Relaxed structures: Ga4P3As

In Ga4P3As, every As atom was replaced by N or Sb. Each began in the structure of Ga4P3As, and the atoms and the lattice relaxed within its symmetry.

Ga4P3N (Amm2), relaxed in LDA (VASP):
{"group": "Amm2", "cell": {"a": 3.654, "b": 7.338, "c": 10.334}, "sites": [["Ga", "2b", 0.5, 0, 0.5202], ["Ga", "2b", 0.5, 0, 0.9997], ["Ga", "4d", 0, 0.2237, 0.7385], ["N", "2a", 0, 0, 0.6264], ["P", "2a", 0, 0, 0.1281], ["P", "4e", 0.5, 0.2493, 0.3743]]}

Ga4P3Sb (Amm2), relaxed in LDA (VASP):
{"group": "Amm2", "cell": {"a": 3.931, "b": 7.878, "c": 11.139}, "sites": [["Ga", "2b", 0.5, 0, 0.0018], ["Ga", "2b", 0.5, 0, 0.4845], ["Ga", "4d", 0, 0.2365, 0.2564], ["P", "2a", 0, 0, 0.1262], ["P", "4e", 0.5, 0.2494, 0.8748], ["Sb", "2a", 0, 0, 0.6251]]}

Ga4P3Sb (Amm2), held on the lattice of Ga4P3As, relaxed in LDA (VASP):
{"group": "Amm2", "cell": {"a": 3.854, "b": 7.708, "c": 10.895}, "sites": [["Ga", "2b", 0.5, 0, 0.0022], ["Ga", "2b", 0.5, 0, 0.4835], ["Ga", "4d", 0, 0.2361, 0.2569], ["P", "2a", 0, 0, 0.1259], ["P", "4e", 0.5, 0.2478, 0.8748], ["Sb", "2a", 0, 0, 0.6251]]}
